Relaxed structures: HfZrO4

A uniaxial stress strained HfZrO4 along [001]. Positive strain is tensile. The atoms and the rest of the lattice relaxed, so that the only stress is the imposed one.

HfZrO4 (I41/a), -2.4% uniaxial strain along [001], relaxed in PBEsol (VASP):
{"group": "I4_1/a", "origin": 2, "cell": {"a": 5.062, "c": 10.06}, "sites": [["Hf", "4a", 0, 0.25, 0.125], ["O", "16f", 0.2477, 0.4994, 0.0202], ["Zr", "4b", 0, 0.25, 0.625]]}

HfZrO4 (I41/a), -1.2% uniaxial strain along [001], relaxed in PBEsol (VASP):
{"group": "I4_1/a", "origin": 2, "cell": {"a": 5.055, "c": 10.184}, "sites": [["Hf", "4a", 0, 0.25, 0.125], ["O", "16f", 0.2479, 0.4988, 0.022], ["Zr", "4b", 0, 0.25, 0.625]]}

HfZrO4 (I41/a), +1.2% uniaxial strain along [001], relaxed in PBEsol (VASP):
{"group": "I4_1/a", "origin": 2, "cell": {"a": 5.042, "c": 10.431}, "sites": [["Hf", "4a", 0, 0.25, 0.125], ["O", "16f", 0.2479, 0.0017, 0.2244], ["Zr", "4b", 0, 0.25, 0.625]]}

HfZrO4 (I41/a), +2.4% uniaxial strain along [001], relaxed in PBEsol (VASP):
{"group": "I4_1/a", "origin": 2, "cell": {"a": 5.036, "c": 10.555}, "sites": [["Hf", "4a", 0, 0.25, 0.125], ["O", "16f", 0.2474, 0.0015, 0.2227], ["Zr", "4b", 0, 0.25, 0.625]]}

HfZrO4 (I41/a), +2.4% uniaxial strain along [001], other dimensions held, relaxed in PBEsol (VASP):
{"group": "I4_1/a", "origin": 2, "cell": {"a": 5.048, "c": 10.555}, "sites": [["Hf", "4a", 0, 0.25, 0.125], ["O", "16f", 0.2473, 0.0015, 0.2224], ["Zr", "4b", 0, 0.25, 0.625]]}
